Relaxed structures from a DFT study of Ni on Ta's site in Ta3N5 (Cmcm)

They can include metastable forms and reference structures, such as a clean host or a free molecule. Learned potentials proposed many of the starting structures, and made any amorphous part.

A periodic cell (N50NiTa29, charge -4, net moment 1 μB), relaxed in HSE06:
80
Lattice="0 -10.2616 0 0 0 10.2984 -9.6807 -5.1308 0" pbc="T T T"
Ta -7.745 -11.644 0.609
Ta -3.862 -11.644 0.625
Ta -9.675 -6.485 0.601
Ta -5.807 -6.514 0.624
Ta -1.922 -6.512 0.614
N -0.001 -7.087 0.734
N -5.799 -12.249 0.768
N -7.747 -7.102 0.775
N -3.88 -7.118 0.766
N -1.933 -1.969 0.776
N -9.664 -14.899 1.143
N -7.746 -9.797 1.234
N -3.896 -9.79 1.227
N -5.788 -4.66 1.226
N -1.94 -4.664 1.232
N -0.002 -2.519 2.548
N -7.721 -12.721 2.571
Ta -7.778 -8.267 2.589
Ta -3.894 -8.254 2.585
Ta -0.015 -8.28 2.611
N -5.817 -7.562 2.572
N -1.961 -7.589 2.571
Ta -5.811 -3.123 2.592
Ta -1.929 -3.135 2.592
N -3.864 -2.425 2.574
N -0.04 -9.872 3.665
N -7.7 -9.787 3.943
N -3.869 -9.781 3.933
N -5.81 -4.652 3.933
N -1.985 -4.656 3.941
N 0 -6.97 4.264
N -5.79 -12.248 4.379
N -7.751 -7.091 4.379
N -3.89 -7.113 4.377
N -1.931 -1.969 4.387
Ta -7.773 -11.687 4.57
Ta -3.855 -11.626 4.553
Ta -1.906 -6.558 4.585
Ta -5.821 -6.497 4.551
Ta -9.677 -6.404 4.578
Ni -9.619 -14.222 5.503
Ta -7.747 -8.909 5.746
Ta -1.93 -3.777 5.738
Ta -3.836 -8.854 5.78
Ta -5.839 -3.724 5.784
N -7.704 -13.344 5.934
N -9.677 -8.4 5.915
N -5.808 -8.268 5.914
N -1.974 -8.21 5.933
N -3.865 -3.138 5.918
N -7.73 -10.736 6.389
N -3.839 -10.739 6.378
N -9.647 -5.706 6.394
N -5.831 -5.609 6.376
N -1.933 -5.604 6.392
N -5.774 -12.989 7.744
Ta -7.769 -12.304 7.684
Ta -3.848 -12.283 7.718
N -7.735 -7.851 7.74
N -3.905 -7.862 7.75
Ta -5.814 -7.156 7.719
Ta -1.89 -7.174 7.687
Ta -9.671 -7.118 7.653
N -1.937 -2.706 7.736
N -9.678 -12.75 7.933
N -7.693 -10.742 9.098
N -3.878 -10.746 9.085
N -5.797 -5.616 9.084
N -1.982 -5.612 9.097
N -0.004 -0.495 9.071
N -7.713 -13.436 9.541
N -1.961 -8.31 9.539
Ta -0.004 -8.881 9.631
N -9.679 -8.322 9.572
N -5.82 -8.276 9.555
N -3.858 -3.144 9.555
Ta -7.765 -8.902 9.683
Ta -3.889 -8.891 9.682
Ta -5.8 -3.762 9.684
Ta -1.924 -3.773 9.681

A periodic cell (N50NiTa29, charge -2, net moment 1 μB), relaxed in DD-RSH-CAM:
80
Lattice="0 -10.2616 0 0 0 10.2984 -9.6807 -5.1308 0" pbc="T T T"
Ta -7.731 -11.629 0.6
Ta -3.859 -11.632 0.615
Ta -9.678 -6.493 0.632
Ta -5.815 -6.502 0.616
Ta -1.942 -6.499 0.602
N -0.002 -7.101 0.74
N -5.8 -12.24 0.759
N -7.749 -7.1 0.774
N -3.883 -7.109 0.757
N -1.936 -1.97 0.775
N -7.755 -9.786 1.218
N -3.887 -9.782 1.221
N -0.003 -9.78 1.249
N -1.936 -4.654 1.217
N -5.802 -4.65 1.219
N -0.005 -2.493 2.547
N -7.73 -12.678 2.568
Ta -7.774 -8.265 2.573
Ta -3.898 -8.25 2.569
Ta -0.014 -8.212 2.569
N -5.819 -7.576 2.566
N -1.959 -7.548 2.566
Ta -5.812 -3.118 2.573
Ta -1.936 -3.133 2.574
N -3.87 -2.442 2.571
N 0 -9.8 3.807
N -7.738 -9.801 3.943
N -3.872 -9.784 3.929
N -5.806 -4.652 3.929
N -1.941 -4.67 3.941
N -5.791 -12.243 4.373
N -7.749 -7.11 4.37
N -3.894 -7.109 4.368
N -0.003 -7.127 4.362
N -1.933 -1.981 4.375
Ta -3.853 -11.633 4.538
Ta -5.825 -6.499 4.542
Ta -7.744 -11.69 4.559
Ta -1.94 -6.557 4.561
Ta -9.678 -6.483 4.616
Ni -9.68 -13.967 5.726
Ta -7.745 -8.914 5.747
Ta -1.925 -3.781 5.743
Ta -3.861 -8.883 5.765
Ta -5.814 -3.748 5.77
N -7.678 -13.374 5.924
N -9.674 -8.318 5.905
N -5.816 -8.278 5.919
N -1.999 -8.24 5.929
N -3.852 -3.149 5.919
N -9.673 -5.644 6.343
N -7.746 -10.744 6.386
N -3.859 -10.746 6.367
N -5.817 -5.614 6.367
N -1.927 -5.612 6.384
N -5.772 -12.971 7.744
Ta -7.748 -12.313 7.684
Ta -3.844 -12.275 7.718
N -7.747 -7.823 7.736
Ta -1.907 -7.182 7.687
Ta -9.668 -7.087 7.693
Ta -5.811 -7.145 7.72
N -1.918 -2.685 7.733
N -9.675 -12.901 7.817
N -3.899 -7.842 7.752
N -7.723 -10.74 9.08
N -3.869 -10.74 9.081
N -9.674 -5.599 9.098
N -5.801 -5.61 9.08
N -1.951 -5.61 9.079
N -7.723 -13.42 9.54
N -9.678 -8.274 9.543
N -5.823 -8.277 9.547
N -1.949 -8.292 9.54
N -3.853 -3.147 9.544
Ta -7.761 -8.893 9.666
Ta -3.888 -8.881 9.669
Ta -0.002 -8.86 9.651
Ta -5.798 -3.753 9.671
Ta -1.926 -3.765 9.666

A periodic cell (N50NiTa29, charge -3, net moment 2 μB), relaxed in DD-RSH-CAM:
80
Lattice="0 -10.2616 0 0 0 10.2984 -9.6807 -5.1308 0" pbc="T T T"
Ta -7.748 -11.634 0.607
Ta -3.864 -11.639 0.617
Ta -9.677 -6.494 0.616
Ta -5.807 -6.512 0.62
Ta -1.919 -6.506 0.607
N 0.001 -7.095 0.736
N -5.804 -12.244 0.764
N -7.745 -7.104 0.77
N -3.875 -7.114 0.763
N -1.938 -1.974 0.769
N -7.748 -9.791 1.228
N -3.889 -9.787 1.219
N -0.001 -9.775 1.182
N -5.797 -4.657 1.216
N -1.94 -4.66 1.226
N -0.003 -2.492 2.545
N -7.731 -12.711 2.568
Ta -7.775 -8.263 2.586
Ta -3.893 -8.251 2.574
Ta -0.013 -8.278 2.616
N -5.817 -7.567 2.567
N -1.952 -7.586 2.569
Ta -5.812 -3.119 2.579
Ta -1.931 -3.132 2.587
N -3.865 -2.431 2.568
N 0 -9.79 3.829
N -7.709 -9.785 3.942
N -3.874 -9.783 3.927
N -5.802 -4.651 3.925
N -1.971 -4.655 3.94
N -0.002 -6.999 4.306
N -5.788 -12.247 4.367
N -7.755 -7.093 4.373
N -3.895 -7.11 4.364
N -1.925 -1.968 4.377
Ta -3.852 -11.631 4.539
Ta -5.824 -6.495 4.542
Ta -7.764 -11.68 4.556
Ta -1.918 -6.548 4.559
Ta -9.677 -6.395 4.584
Ta -7.749 -8.903 5.747
Ta -1.926 -3.77 5.744
Ta -3.851 -8.87 5.763
Ni 0 -8.88 5.76
Ta -5.827 -3.738 5.769
N -7.69 -13.363 5.913
N -9.676 -8.369 5.925
N -5.81 -8.265 5.915
N -1.989 -8.23 5.917
N -3.861 -3.136 5.915
N -7.727 -10.736 6.38
N -3.856 -10.739 6.368
N -9.675 -5.691 6.388
N -5.821 -5.609 6.37
N -1.944 -5.605 6.379
N -5.78 -12.974 7.734
Ta -7.753 -12.3 7.683
Ta -3.849 -12.277 7.715
N -7.738 -7.838 7.742
N -3.898 -7.844 7.745
Ta -1.903 -7.171 7.684
Ta -9.672 -7.116 7.668
Ta -5.811 -7.147 7.721
N -1.935 -2.699 7.737
N -9.677 -12.853 7.824
N -7.718 -10.745 9.084
N -3.874 -10.741 9.08
N -9.676 -5.616 9.084
N -5.799 -5.61 9.082
N -1.956 -5.615 9.084
N -7.723 -13.425 9.532
N -5.817 -8.278 9.547
N -1.952 -8.297 9.531
N -3.86 -3.146 9.543
Ta -0.003 -8.88 9.644
N 0.001 -3.18 9.567
Ta -7.766 -8.9 9.675
Ta -3.887 -8.887 9.675
Ta -5.802 -3.756 9.679
Ta -1.925 -3.772 9.675

A periodic cell (N50NiTa29, charge -4, net moment 1 μB), relaxed in DD-RSH-CAM:
80
Lattice="0 -10.2616 0 0 0 10.2984 -9.6807 -5.1308 0" pbc="T T T"
Ta -3.864 -11.657 0.619
Ta -7.74 -11.639 0.603
Ta -5.805 -6.517 0.619
Ta -1.912 -6.504 0.607
Ta -0.001 -1.379 0.609
N -0.002 -7.106 0.733
N -5.81 -12.252 0.764
N -7.739 -7.108 0.786
N -3.871 -7.116 0.767
N -1.933 -1.98 0.784
N -7.759 -9.796 1.229
N -3.891 -9.796 1.216
N -0.003 -9.785 1.184
N -5.796 -4.658 1.221
N -1.933 -4.66 1.232
N -7.736 -12.719 2.576
Ta -7.778 -8.261 2.583
Ta -3.885 -8.255 2.571
Ta -0.008 -8.28 2.614
N -9.68 -7.625 2.569
N -5.811 -7.573 2.569
N -1.949 -7.592 2.571
Ta -5.817 -3.123 2.578
Ta -1.932 -3.13 2.591
N -3.867 -2.44 2.577
N -9.679 -14.922 3.83
N -7.708 -9.792 3.942
N -3.875 -9.791 3.926
N -5.807 -4.655 3.927
N -1.983 -4.658 3.943
N -0.002 -7.013 4.321
N -5.792 -12.246 4.375
N -7.744 -7.094 4.375
N -3.889 -7.115 4.361
N -1.925 -1.966 4.386
Ta -3.855 -11.638 4.539
Ta -5.815 -6.504 4.543
Ta -7.756 -11.681 4.552
Ta -1.91 -6.55 4.561
Ta -9.673 -6.398 4.577
Ta -7.749 -8.904 5.75
Ta -3.855 -8.876 5.766
Ni -0.006 -8.871 5.752
Ta -1.924 -3.767 5.752
Ta -5.825 -3.74 5.77
N -7.699 -13.374 5.913
N -9.672 -8.373 5.905
N -5.804 -8.269 5.906
N -1.987 -8.237 5.916
N -3.866 -3.143 5.908
N -7.723 -10.741 6.38
N -3.85 -10.744 6.369
N -9.67 -5.691 6.391
N -5.811 -5.611 6.371
N -1.933 -5.608 6.381
N -5.786 -12.981 7.731
Ta -7.759 -12.315 7.678
Ta -3.847 -12.29 7.718
N -3.896 -7.853 7.74
N -7.732 -7.844 7.73
Ta -5.811 -7.15 7.725
Ta -1.903 -7.179 7.689
Ta -9.668 -7.122 7.664
N -1.933 -2.706 7.723
N -0.001 -7.745 7.8
N -3.873 -10.751 9.076
N -7.713 -10.748 9.083
N -9.679 -5.627 9.086
N -5.799 -5.614 9.081
N -1.95 -5.615 9.086
N -7.731 -13.436 9.512
N -1.951 -8.304 9.523
N -3.863 -3.149 9.533
N -9.677 -8.31 9.563
N -5.812 -8.277 9.552
Ta -7.772 -8.899 9.671
Ta -3.893 -8.896 9.675
Ta -0.004 -8.886 9.655
Ta -1.921 -3.762 9.677
Ta -5.798 -3.75 9.678

A periodic cell (N50NiTa29, charge -1), relaxed in HSE06:
80
Lattice="0 -10.2616 0 0 0 10.2984 -9.6807 -5.1308 0" pbc="T T T"
Ta -7.743 -11.622 0.599
Ta -3.867 -11.636 0.607
Ta -9.677 -6.502 0.645
Ta -5.806 -6.506 0.607
Ta -1.928 -6.494 0.6
N 0 -7.104 0.746
N -5.81 -12.244 0.762
N -7.742 -7.104 0.769
N -3.871 -7.112 0.76
N -1.942 -1.973 0.771
N -7.753 -9.778 1.212
N -3.868 -9.782 1.21
N -5.819 -4.652 1.211
N -1.932 -4.647 1.211
N -0.004 -9.777 1.27
N -7.753 -12.671 2.582
Ta -7.772 -8.257 2.577
Ta -3.881 -8.248 2.565
Ta -0.012 -8.242 2.593
N -5.806 -7.582 2.573
N -1.934 -7.537 2.58
Ta -5.823 -3.117 2.571
Ta -1.929 -3.125 2.578
N -3.877 -2.451 2.579
N -0.002 -2.451 2.556
N -7.787 -9.796 3.94
N -3.863 -9.794 3.92
N -5.818 -4.662 3.922
N -1.894 -4.664 3.94
N -0.007 -9.711 3.973
N -5.81 -12.253 4.389
N -7.751 -7.102 4.378
N -3.875 -7.126 4.387
N -1.927 -1.973 4.382
Ta -3.856 -11.649 4.527
N -0.005 -7.191 4.476
Ta -5.818 -6.512 4.53
Ta -7.739 -11.679 4.561
Ta -1.943 -6.544 4.56
Ta -9.676 -6.434 4.64
Ni -0.001 -8.772 5.708
Ta -7.748 -8.899 5.751
Ta -3.847 -8.912 5.753
Ta -5.837 -3.775 5.766
Ta -1.928 -3.765 5.752
N -7.76 -13.44 5.894
N -9.675 -8.258 5.917
N -5.81 -8.301 5.91
N -1.917 -8.308 5.899
N -3.861 -3.17 5.907
N -3.872 -10.759 6.359
N -7.729 -10.749 6.375
N -9.672 -5.551 6.367
N -5.8 -5.627 6.359
N -1.947 -5.617 6.373
N -9.676 -12.957 7.735
N -5.807 -12.983 7.704
Ta -7.757 -12.313 7.677
Ta -3.855 -12.289 7.711
N -3.867 -7.854 7.708
N -7.743 -7.805 7.73
Ta -5.798 -7.159 7.713
Ta -1.9 -7.183 7.676
Ta -9.67 -7.051 7.701
N -1.927 -2.664 7.724
N -7.755 -10.744 9.072
N -3.875 -10.748 9.076
N -9.676 -5.591 9.115
N -5.798 -5.617 9.075
N -1.92 -5.613 9.071
N -7.739 -13.415 9.529
N -5.808 -8.287 9.529
N -1.936 -8.282 9.528
N -3.868 -3.158 9.526
N 0 -3.13 9.531
Ta -7.762 -8.89 9.658
Ta -3.873 -8.889 9.665
Ta -0.001 -8.867 9.679
Ta -5.812 -3.761 9.672
Ta -1.925 -3.763 9.663

A periodic cell (N50NiTa29, charge -1), relaxed in DD-RSH-CAM:
80
Lattice="0 -10.2616 0 0 0 10.2984 -9.6807 -5.1308 0" pbc="T T T"
Ta -7.744 -11.623 0.6
Ta -3.866 -11.635 0.606
Ta -9.678 -6.502 0.647
Ta -5.806 -6.507 0.607
Ta -1.926 -6.497 0.598
N -5.809 -12.247 0.762
N -7.743 -7.106 0.769
N -3.871 -7.116 0.761
N 0.001 -7.103 0.751
N -1.941 -1.975 0.771
N -7.752 -9.779 1.21
N -3.868 -9.785 1.212
N -5.817 -4.654 1.211
N -1.931 -4.648 1.208
N -0.004 -9.779 1.275
N -7.756 -12.676 2.584
Ta -7.771 -8.26 2.577
Ta -3.88 -8.253 2.567
Ta -0.013 -8.249 2.602
N -5.808 -7.587 2.572
N -1.931 -7.543 2.581
Ta -5.825 -3.121 2.573
Ta -1.933 -3.127 2.577
N -3.877 -2.456 2.578
N -0.002 -2.45 2.559
N -7.789 -9.796 3.94
N -3.863 -9.797 3.92
N -5.818 -4.662 3.922
N -1.893 -4.664 3.939
N -0.007 -9.698 4.003
N -5.808 -12.255 4.388
N -7.753 -7.101 4.377
N -3.877 -7.126 4.385
N -1.924 -1.972 4.38
Ta -3.855 -11.65 4.526
N -0.004 -7.185 4.483
Ta -5.818 -6.511 4.529
Ta -7.738 -11.674 4.556
Ta -1.943 -6.54 4.555
Ta -9.675 -6.432 4.623
Ni -0.006 -8.772 5.717
Ta -7.748 -8.899 5.757
Ta -3.845 -8.91 5.753
Ta -5.842 -3.771 5.768
Ta -1.929 -3.764 5.758
N -7.767 -13.446 5.894
N -9.674 -8.251 5.919
N -5.81 -8.298 5.911
N -1.913 -8.311 5.902
N -3.862 -3.168 5.906
N -3.87 -10.757 6.357
N -7.728 -10.75 6.376
N -5.803 -5.624 6.358
N -1.948 -5.617 6.374
N -9.672 -5.539 6.364
N -9.675 -12.972 7.71
N -5.806 -12.98 7.703
Ta -7.753 -12.313 7.677
Ta -3.853 -12.286 7.708
N -3.869 -7.852 7.71
N -7.746 -7.804 7.727
Ta -5.799 -7.154 7.711
Ta -1.902 -7.184 7.677
Ta -9.669 -7.037 7.696
N -1.923 -2.661 7.719
N -7.763 -10.744 9.071
N -3.874 -10.749 9.074
N -9.676 -5.59 9.119
N -5.798 -5.617 9.074
N -1.913 -5.612 9.07
N -7.742 -13.415 9.526
N -9.68 -8.258 9.53
N -5.806 -8.287 9.527
N -1.932 -8.283 9.525
N -3.869 -3.158 9.522
Ta -7.762 -8.89 9.656
Ta -3.873 -8.892 9.667
Ta 0 -8.872 9.688
Ta -5.811 -3.762 9.673
Ta -1.924 -3.762 9.662
